Relaxed structures: InSb

In InSb, one In atom in 16 was replaced by Mg, Sn or Pb. All runs used one cell of 32 atoms, in which the atoms and the lattice relaxed.

Mg substituting for In in InSb (F-43m), 1 in 16, relaxed in PBE:
{"group": "I-43m", "cell": {"a": 13.258}, "sites": [["In", "6b", 0, 0, 0.5], ["In", "24g", 0.0025, 0.2495, 0.2495], ["Mg", "2a", 0, 0, 0], ["Sb", "8c", 0.1233, 0.1233, 0.1233], ["Sb", "24g", 0.1245, 0.1245, 0.6261]]}

Sn substituting for In in InSb (F-43m), 1 in 16, relaxed in PBE:
{"group": "I-43m", "cell": {"a": 13.311}, "sites": [["In", "6b", 0, 0, 0.5], ["In", "24g", 0.0025, 0.2504, 0.7496], ["Sb", "8c", 0.1258, 0.1258, 0.1258], ["Sb", "24g", 0.1241, 0.3745, 0.3745], ["Sn", "2a", 0, 0, 0]]}

Pb substituting for In in InSb (F-43m), 1 in 16, relaxed in PBE:
{"group": "I-43m", "cell": {"a": 13.335}, "sites": [["In", "6b", 0, 0, 0.5], ["In", "24g", 0.002, 0.2513, 0.7487], ["Pb", "2a", 0, 0, 0], ["Sb", "8c", 0.1291, 0.1291, 0.1291], ["Sb", "24g", 0.1245, 0.3751, 0.3751]]}
